Relaxed structures: Ni5Li4Ga

Films of Ni5Li4Ga with (110) faces were cut to different thicknesses. Each has the bulk's composition, and bare surfaces. Indices refer to the conventional cell of the ordered crystal (P4/m). On the cubic axes of the simpler crystal in which Li and Ga aren't told apart, (110) is of the type {310}. The in-plane lattice was held at the bulk's, and all atoms relaxed.

The (110) surface of Ni5Li4Ga (P4/m), 4.4 Å film, relaxed in PBE:
10
Lattice="2.9596 0 0 0 8.7651 0 0 0 16.5082" pbc="T T F"
Ni 0 0.003 6.438
Li 1.48 2.762 6.509
Li 1.48 5.987 6.508
Ni 0 6.834 8.249
Ga 1.48 0 8.254
Ni 0 1.931 8.259
Ni 0 4.383 8.254
Li 1.48 2.778 10
Li 1.48 6.003 9.999
Ni 0 8.762 10.07

The (110) surface of Ni5Li4Ga (P4/m), 8.8 Å film, relaxed in PBE:
20
Lattice="2.9596 0 0 0 8.7651 0 0 0 20.8924" pbc="T T F"
Li 1.48 3.426 6.154
Ni 0 8.403 6.527
Li 1.48 6.229 6.758
Ni 0 1.886 7.442
Ni 0 4.494 8.024
Ga 1.48 0.089 8.336
Ni 0 6.931 8.685
Li 1.48 2.815 9.055
Ni 0 1.011 10.001
Li 1.48 5.324 10.042
Ni 0 3.371 10.892
Li 1.48 7.824 10.851
Li 1.48 1.567 11.838
Ni 0 6.217 12.207
Ga 1.48 4.293 12.556
Ni 0 8.654 12.868
Ni 0 2.496 13.45
Li 1.48 6.918 14.135
Ni 0 4.745 14.365
Li 1.48 0.956 14.739

The (110) surface of Ni5Li4Ga (P4/m), 13.2 Å film, relaxed in PBE:
30
Lattice="2.9596 0 0 0 8.7651 0 0 0 25.2766" pbc="T T F"
Li 1.48 3.3 6.091
Ni 0 8.271 6.687
Li 1.48 6.126 6.929
Ni 0 1.826 7.484
Ni 0 4.28 7.949
Ga 1.48 0.094 8.452
Ni 0 6.928 8.899
Li 1.48 2.683 9.154
Li 1.48 5.143 9.771
Ni 0 0.964 10.199
Li 1.48 7.834 10.818
Ni 0 3.438 10.96
Ni 0 6.017 11.547
Li 1.48 1.786 11.979
Ni 0 0 12.638
Ga 1.48 4.383 12.638
Li 1.48 6.979 13.298
Ni 0 2.749 13.73
Ni 0 5.327 14.317
Li 1.48 0.931 14.459
Ni 0 7.801 15.078
Li 1.48 3.622 15.506
Li 1.48 6.082 16.122
Ni 0 1.837 16.378
Ga 1.48 8.671 16.824
Ni 0 4.485 17.327
Ni 0 6.939 17.793
Li 1.48 2.639 18.347
Ni 0 0.494 18.59
Li 1.48 5.465 19.186

The (110) surface of Ni5Li4Ga (P4/m), 17.5 Å film, relaxed in PBE:
40
Lattice="2.9596 0 0 0 8.7651 0 0 0 29.6608" pbc="T T F"
Li 1.48 3.346 6.072
Ni 0 8.38 6.584
Li 1.48 6.189 6.754
Ni 0 1.908 7.477
Ni 0 4.392 7.918
Ga 1.48 0.141 8.37
Ni 0 6.936 8.694
Li 1.48 2.767 9.151
Li 1.48 5.229 9.805
Ni 0 0.976 10.127
Li 1.48 7.77 10.669
Ni 0 3.495 10.982
Ni 0 6.065 11.675
Li 1.48 1.775 11.904
Ni 0 8.664 12.451
Ga 1.48 4.397 12.702
Li 1.48 7.004 13.41
Ni 0 2.684 13.666
Li 1.48 0.758 14.268
Ni 0 5.348 14.424
Ni 0 7.799 15.237
Li 1.48 3.625 15.393
Ni 0 1.698 15.995
Li 1.48 6.144 16.251
Ga 1.48 8.751 16.959
Ni 0 4.483 17.21
Li 1.48 2.607 17.757
Ni 0 7.083 17.986
Ni 0 0.888 18.678
Li 1.48 5.378 18.992
Ni 0 3.407 19.534
Li 1.48 7.919 19.856
Li 1.48 1.615 20.51
Ni 0 6.211 20.967
Ga 1.48 4.241 21.291
Ni 0 8.756 21.743
Ni 0 2.474 22.184
Li 1.48 6.959 22.907
Ni 0 4.768 23.077
Li 1.48 1.037 23.589
